Orthorhombic Na4Cl3Br from first principles

This crystal was derived from Cs4Cl3Br (Pmmm; itself made from CsCl by substitution) by replacing Cs by Na.

LDA: plane-wave DFT (VASP), gave the structure
HSE06@PBE: hybrid DFT (GPAW), at the LDA geometry
r2SCAN: meta-GGA DFT (VASP), at the LDA geometry

Computing times, on virtual CPUs of a shared server
Method | k-points | One run
LDA (VASP) | 8×6×3 | not given
r2SCAN (VASP) | 8×6×3 | not given
HSE06@PBE (GPAW) | 4×3×2 | 2.2 min on 2 CPUs
One run is the wall time to compute the 8-atom cell from scratch, at fixed geometry with those k-points, plus any analysis of its bands, orbitals and charges, which differs between methods.

A machine-learned potential finds that this structure, once disturbed, distorts and gains at least 129 meV per atom. The formation energy's elemental references include the Br2 molecule.

Property | Method and value
Band gap (eV) | LDA gives 3.34, HSE06@PBE gives 4.81, r2SCAN gives 4.52
Formation energy (eV/atom) | LDA gives −1.789
Volume per atom (Å³) | LDA gives 20.30
Harmonic-mean electron mass (m_e) | LDA gives 0.325

In LDA the gap is direct; the valence edge is mainly Br p; the conduction edge is mainly Na s and Cl s. Local-orbital PBE in the program SIESTA has no result, as it relaxes the crystal to another structure. The machine-learned potential MACE-MPA-0 has no result, as it relaxes the crystal to another structure.

data_Na4Cl3Br
_symmetry_space_group_name_H-M 'Pmmm'
_symmetry_Int_Tables_number 47
_cell_length_a 3.447
_cell_length_b 5.162
_cell_length_c 9.125
_cell_angle_alpha 90
_cell_angle_beta 90
_cell_angle_gamma 90
loop_
_atom_site_label
_atom_site_fract_x
_atom_site_fract_y
_atom_site_fract_z
Cl1 0.5 0.5 0.2566
Cl2 0.5 0 0.5
Br1 0.5 0 0
Na1 0 0 0.2614
Na2 0 0.5 0.5
Na3 0 0.5 0